Relaxed structures: Cd3SnSe4

In Cd3SnSe4, every Se atom was replaced by S or Te. Each began in the structure of Cd3SnSe4, and the atoms and the lattice relaxed within its symmetry.

Cd3SnSe4 (I-42m), relaxed in r2SCAN+SOC (our DFT code):
{"group": "I-42m", "cell": {"a": 6.298, "c": 12.51}, "sites": [["Cd", "2a", 0, 0, 0], ["Cd", "4d", 0, 0.5, 0.25], ["Se", "8i", 0.2339, 0.2339, 0.8678], ["Sn", "2b", 0, 0, 0.5]]}

Cd3SnS4 (I-42m), relaxed in r2SCAN (our DFT code):
{"group": "I-42m", "cell": {"a": 6.042, "c": 11.981}, "sites": [["Cd", "2a", 0, 0, 0], ["Cd", "4d", 0, 0.5, 0.25], ["S", "8i", 0.233, 0.233, 0.8673], ["Sn", "2b", 0, 0, 0.5]]}

Cd3SnS4 (I-42m), relaxed in r2SCAN+SOC (our DFT code):
{"group": "I-42m", "cell": {"a": 6.041, "c": 11.978}, "sites": [["Cd", "2a", 0, 0, 0], ["Cd", "4d", 0, 0.5, 0.25], ["S", "8i", 0.233, 0.233, 0.8673], ["Sn", "2b", 0, 0, 0.5]]}

Cd3SnS4 (I-42m), relaxed in mBEEF (VASP):
{"group": "I-42m", "cell": {"a": 6.068, "c": 12.067}, "sites": [["Cd", "2a", 0, 0, 0], ["Cd", "4d", 0, 0.5, 0.25], ["S", "8i", 0.2339, 0.2339, 0.8678], ["Sn", "2b", 0, 0, 0.5]]}

Cd3SnTe4 (I-42m), relaxed in r2SCAN+SOC (our DFT code):
{"group": "I-42m", "cell": {"a": 6.729, "c": 13.402}, "sites": [["Cd", "2a", 0, 0, 0], ["Cd", "4d", 0, 0.5, 0.25], ["Sn", "2b", 0, 0, 0.5], ["Te", "8i", 0.2338, 0.2338, 0.8678]]}

Cd3SnTe4 (I-42m), relaxed in mBEEF (VASP):
{"group": "I-42m", "cell": {"a": 6.735, "c": 13.42}, "sites": [["Cd", "2a", 0, 0, 0], ["Cd", "4d", 0, 0.5, 0.25], ["Sn", "2b", 0, 0, 0.5], ["Te", "8i", 0.2347, 0.2347, 0.8683]]}

Cd3SnS4 (I-42m), held on the lattice of Cd3SnSe4, relaxed in r2SCAN (our DFT code):
{"group": "I-42m", "cell": {"a": 6.299, "c": 12.512}, "sites": [["Cd", "2a", 0, 0, 0], ["Cd", "4d", 0, 0.5, 0.25], ["S", "8i", 0.2337, 0.2337, 0.8678], ["Sn", "2b", 0, 0, 0.5]]}

Cd3SnS4 (I-42m), held on the lattice of Cd3SnSe4, relaxed in PBEsol (our DFT code):
{"group": "I-42m", "cell": {"a": 6.242, "c": 12.418}, "sites": [["Cd", "2a", 0, 0, 0], ["Cd", "4d", 0, 0.5, 0.25], ["S", "8i", 0.2339, 0.2339, 0.8679], ["Sn", "2b", 0, 0, 0.5]]}

Cd3SnS4 (I-42m), held on the lattice of Cd3SnSe4, relaxed in r2SCAN+SOC (our DFT code):
{"group": "I-42m", "cell": {"a": 6.298, "c": 12.51}, "sites": [["Cd", "2a", 0, 0, 0], ["Cd", "4d", 0, 0.5, 0.25], ["S", "8i", 0.2336, 0.2336, 0.8678], ["Sn", "2b", 0, 0, 0.5]]}

Cd3SnS4 (I-42m), held on the lattice of Cd3SnSe4, relaxed in mBEEF (VASP):
{"group": "I-42m", "cell": {"a": 6.325, "c": 12.595}, "sites": [["Cd", "2a", 0, 0, 0], ["Cd", "4d", 0, 0.5, 0.25], ["S", "8i", 0.2348, 0.2348, 0.8684], ["Sn", "2b", 0, 0, 0.5]]}
